Relaxed structures: NaNdTiO4

The amount of Cl in NaNdTiO4 was varied, by putting it in place of one O atom (4-fold site) in cells of 28 and 14 atoms. In each cell the atoms and the lattice relaxed.

NaNdTiO4 (P4/nmm), spin-polarized, relaxed in PBEsol (VASP):
{"group": "P4/nmm", "origin": 2, "cell": {"a": 3.712, "c": 12.884}, "sites": [["Na", "2c", 0.25, 0.25, 0.9167], ["Nd", "2c", 0.25, 0.25, 0.6064], ["O", "2c", 0.25, 0.25, 0.0948], ["O", "2c", 0.25, 0.25, 0.4322], ["O", "4f", 0.25, 0.75, 0.2686], ["Ti", "2c", 0.25, 0.25, 0.2309]]}

Cl substituting for O (4-fold site) in NaNdTiO4 (P4/nmm), 6.25% Cl, spin-polarized, relaxed in PBEsol (VASP):
28
Lattice="-3.8368 4.0057 0 -3.8368 -4.0057 0 3.8368 0 12.377" pbc="T T T"
Na -5.5 0 0.935
Na -2.173 0 0.935
O -3.837 -1.478 1.339
O -3.837 1.478 1.339
Cl 0 0 2.392
Ti -3.837 -1.738 3.062
Ti -3.837 1.738 3.062
O -1.918 -2.003 3.43
O -1.918 2.003 3.43
O -3.837 0 3.801
Nd -5.928 0 4.956
Nd -1.745 0 4.956
O 0 -1.546 5.322
O 0 1.546 5.322
O -5.391 0 7.091
O -2.282 0 7.091
Nd 0 -2.151 7.57
Nd 0 2.151 7.57
O 0 0 8.793
O -1.918 -2.003 9.063
O -1.918 2.003 9.063
O -3.837 0 9.289
Ti -1.892 0 9.384
Ti 1.892 0 9.384
O -1.689 0 11.119
O 1.689 0 11.119
Na 0 -1.847 11.229
Na 0 1.847 11.229
